Relaxed structures: Ta3Nb2C5

Films of Ta3Nb2C5 with (010) faces were cut to different thicknesses. Each has the bulk's composition, and bare surfaces. The in-plane lattice was held at the bulk's, and all atoms relaxed.

The (010) surface of Ta3Nb2C5 (Immm), 4.4 Å film, relaxed in PBEsol (VASP):
20
Lattice="15.7042 0 0 0 3.1456 0 0 0 15.2231" pbc="T T F"
C 1.563 0 6.498
C 4.687 0 6.485
C 7.852 0 6.469
C 11.017 0 6.485
C 14.141 0 6.498
Ta 0 1.573 6.64
Ta 3.125 1.573 6.617
Nb 6.276 1.573 6.574
Nb 9.429 1.573 6.574
Ta 12.58 1.573 6.617
Nb 1.577 0 8.649
Ta 4.727 0 8.606
Ta 7.852 0 8.583
Ta 10.977 0 8.606
Nb 14.128 0 8.649
C 3.165 1.573 8.738
C 6.289 1.573 8.725
C 9.415 1.573 8.725
C 12.539 1.573 8.738
C 0 1.573 8.754

The (010) surface of Ta3Nb2C5 (Immm), 6.7 Å film, relaxed in PBEsol (VASP):
30
Lattice="15.7042 0 0 0 3.1456 0 0 0 17.4462" pbc="T T F"
C 1.567 0 6.41
C 4.689 0 6.437
C 7.852 0 6.44
C 11.015 0 6.437
C 14.137 0 6.41
Nb 6.276 1.573 6.646
Nb 9.428 1.573 6.646
Ta 0 1.573 6.652
Ta 3.13 1.573 6.65
Ta 12.574 1.573 6.65
Nb 1.565 0 8.723
Ta 4.723 0 8.723
Ta 7.852 0 8.723
Ta 10.981 0 8.723
Nb 14.139 0 8.723
C 0 1.573 8.723
C 3.154 1.573 8.723
C 6.287 1.573 8.723
C 9.417 1.573 8.723
C 12.55 1.573 8.723
Ta 0 1.573 10.795
Ta 3.13 1.573 10.796
Nb 6.276 1.573 10.8
Nb 9.428 1.573 10.8
Ta 12.574 1.573 10.796
C 1.567 0 11.036
C 4.689 0 11.009
C 7.852 0 11.006
C 11.015 0 11.009
C 14.137 0 11.036

The (010) surface of Ta3Nb2C5 (Immm), 8.9 Å film, relaxed in PBEsol (VASP):
40
Lattice="15.7042 0 0 0 3.1456 0 0 0 19.6693" pbc="T T F"
C 1.563 0 6.461
C 4.687 0 6.457
C 7.852 0 6.452
C 11.017 0 6.457
C 14.141 0 6.461
Ta 3.126 1.573 6.648
Nb 6.271 1.573 6.621
Nb 9.433 1.573 6.621
Ta 12.578 1.573 6.648
Ta 0 1.573 6.658
C 0 1.573 8.694
C 3.161 1.573 8.687
C 6.289 1.573 8.66
C 9.415 1.573 8.66
C 12.543 1.573 8.687
Nb 1.577 0 8.814
Ta 4.728 0 8.782
Ta 7.852 0 8.762
Ta 10.976 0 8.782
Nb 14.127 0 8.814
Ta 0 1.573 10.907
Ta 3.124 1.573 10.888
Nb 6.275 1.573 10.855
Nb 9.429 1.573 10.855
Ta 12.58 1.573 10.888
C 1.563 0 11.009
C 4.691 0 10.982
C 7.852 0 10.975
C 11.013 0 10.982
C 14.142 0 11.009
Nb 1.581 0 13.048
Ta 4.726 0 13.021
Ta 7.852 0 13.011
Ta 10.978 0 13.021
Nb 14.123 0 13.048
C 0 1.573 13.217
C 3.165 1.573 13.212
C 6.289 1.573 13.208
C 9.415 1.573 13.208
C 12.539 1.573 13.212
